CoNiAgAl (Pmm2)

This crystal was derived from CoNiAgCu (Pmm2; itself made from NiCu by substitution) by replacing Cu by Al.

The geometry is from r2SCAN (our DFT code, 500 eV cutoff) under symmetry constraints. Single-point runs followed with PBEsol+SOC (VASP). Values from PBEsol (our DFT code) follow a separate relaxation.

Computing times, on virtual CPUs of a shared AMD EPYC server
Method | k-points | One run
r2SCAN (our DFT code) | 13×8×8 | 2.4 min on 1 CPU
PBEsol (our DFT code) | 13×8×8 | 69 s on 1 CPU
PBEsol+SOC (VASP) | 13×8×8 | not given
r2SCAN+rVV10 (our DFT code) | 13×8×8 | 85 s on 1 CPU
MS-B86bl (VASP) | 13×8×8 | not given
PBEsol+DMFT (w2dynamics) | 18×12×10 | not given
One run is the wall time to compute the 4-atom cell from scratch, at fixed geometry with those k-points, plus any analysis of its bands, orbitals and charges, which differs between methods. DMFT's k-points and times are for primitive cells, which can have fewer atoms, and one run covers its bands and all the iterations of its loop.

A machine-learned potential finds that this structure, once disturbed, distorts and gains at least 17 meV per atom. r2SCAN tends to overstate a metal's moments. Bulk CoNiAgAl was computed with parallel spins. At its relaxed geometry under PBEsol, one antiparallel start ends about 15 meV per magnetic atom higher, and no other order was tried. That test may not hold for r2SCAN, which finds much larger moments.

The crystal is orthorhombic, Pmm2 (No. 25), with a = 2.755 Å, b = 4.240 Å, c = 4.524 Å. Its sites are Co 1a (0, 0, 0.865); Ni 1c (1/2, 0, 0.321); Al 1d (1/2, 1/2, 0.989); Ag 1b (0, 1/2, 0.491).

At 0 K, r2SCAN finds it unstable, with imaginary vibration at the zone centre (down to 113i cm⁻¹), though PBEsol finds no imaginary vibration at the zone centre. In r2SCAN it is unstable against its elements.

Property | Method and value
Formation energy (eV/atom) | r2SCAN gives 0.047, PBEsol gives 0.000
Spin moment per atom (μB) | r2SCAN gives 0.55, PBEsol gives 0.27, PBEsol+SOC gives 0.32
Volume per atom (Å³) | r2SCAN gives 13.21, PBEsol gives 12.71
Bulk modulus (GPa) | PBEsol gives 159

It has no band gap in r2SCAN, and the states at the Fermi level are mainly Co d and Ni d. The force field EAM disagrees on the bulk modulus, giving 114 GPa. The hybrid HSE06 in our DFT code has no result, as it relaxes the crystal to another structure. Dynamical mean-field theory (PBEsol+DMFT in w2dynamics; U = 7.3 eV and J = 0.88 eV on Co d; U = 8.5 eV and J = 0.93 eV on Ni d) describes the paramagnet at 600 K. Such results depend on U and J. The paramagnet is a Fermi liquid. It has a mass enhancement of 2.1 and no large unscreened d moment.